Relaxed structures: TiAl

Films of TiAl with (001) faces were cut to different thicknesses. Each has the bulk's composition, and bare surfaces. The in-plane lattice was held at the bulk's, and all atoms relaxed.

The (001) surface of TiAl (I41/amd), 6.6 Å film, relaxed in r2SCAN (VASP):
6
Lattice="3.8413 0 0 0 3.8413 0 0 0 17.3679" pbc="T T F"
Ti 0 0 6.533
Al 1.921 1.921 6.589
Al 1.921 0 8.684
Ti 0 1.921 8.684
Al 0 0 10.779
Ti 1.921 1.921 10.835

The (001) surface of TiAl (I41/amd), 6.6 Å film, relaxed in PBEsol (Quantum ESPRESSO):
6
Lattice="3.8205 0 0 0 3.8205 0 0 0 17.3679" pbc="T T F"
Ti 0 0 6.568
Al 1.91 1.91 6.575
Al 1.91 0 8.684
Ti 0 1.91 8.684
Al 0 0 10.793
Ti 1.91 1.91 10.8

The (001) surface of TiAl (I41/amd), 8.7 Å film, relaxed in r2SCAN (VASP):
8
Lattice="3.8413 0 0 0 3.8413 0 0 0 19.5518" pbc="T T F"
Ti 0 0 6.522
Al 1.921 1.921 6.613
Al 1.921 0 8.66
Ti 0 1.921 8.677
Al 0 0 10.891
Ti 1.921 1.921 10.875
Al 0 1.921 12.938
Ti 1.921 0 13.03

The (001) surface of TiAl (I41/amd), 8.7 Å film, relaxed in PBEsol (Quantum ESPRESSO):
8
Lattice="3.8205 0 0 0 3.8205 0 0 0 19.5518" pbc="T T F"
Ti 0 0 6.563
Al 1.91 1.91 6.612
Al 1.91 0 8.669
Ti 0 1.91 8.681
Al 0 0 10.883
Ti 1.91 1.91 10.871
Al 0 1.91 12.94
Ti 1.91 0 12.989

The (001) surface of TiAl (I41/amd), 10.9 Å film, relaxed in r2SCAN (VASP):
10
Lattice="3.8413 0 0 0 3.8413 0 0 0 21.7357" pbc="T T F"
Ti 0 0 6.508
Al 1.921 1.921 6.601
Al 1.921 0 8.662
Ti 0 1.921 8.671
Al 0 0 10.868
Ti 1.921 1.921 10.868
Ti 1.921 0 13.065
Al 0 1.921 13.074
Al 1.921 1.921 15.135
Ti 0 0 15.227

The (001) surface of TiAl (I41/amd), 10.9 Å film, relaxed in PBEsol (Quantum ESPRESSO):
10
Lattice="3.8205 0 0 0 3.8205 0 0 0 21.7357" pbc="T T F"
Ti 0 0 6.559
Al 1.91 1.91 6.608
Al 1.91 0 8.678
Ti 0 1.91 8.683
Al 0 0 10.868
Ti 1.91 1.91 10.868
Ti 1.91 0 13.052
Al 0 1.91 13.058
Al 1.91 1.91 15.128
Ti 0 0 15.177

The (001) surface of TiAl (I41/amd), 13.1 Å film, relaxed in r2SCAN (VASP):
12
Lattice="3.8413 0 0 0 3.8413 0 0 0 23.9197" pbc="T T F"
Ti 0 0 6.502
Al 1.921 1.921 6.595
Al 1.921 0 8.655
Ti 0 1.921 8.661
Al 0 0 10.873
Ti 1.921 1.921 10.864
Al 0 1.921 13.046
Ti 1.921 0 13.055
Ti 0 0 15.259
Al 1.921 1.921 15.265
Al 1.921 0 17.325
Ti 0 1.921 17.418

The (001) surface of TiAl (I41/amd), 13.1 Å film, relaxed in PBEsol (Quantum ESPRESSO):
12
Lattice="3.8205 0 0 0 3.8205 0 0 0 23.9197" pbc="T T F"
Ti 0 0 6.558
Al 1.91 1.91 6.61
Al 1.91 0 8.679
Ti 0 1.91 8.68
Al 0 0 10.878
Ti 1.91 1.91 10.873
Ti 1.91 0 13.047
Al 0 1.91 13.042
Ti 0 0 15.24
Al 1.91 1.91 15.241
Al 1.91 0 17.31
Ti 0 1.91 17.361
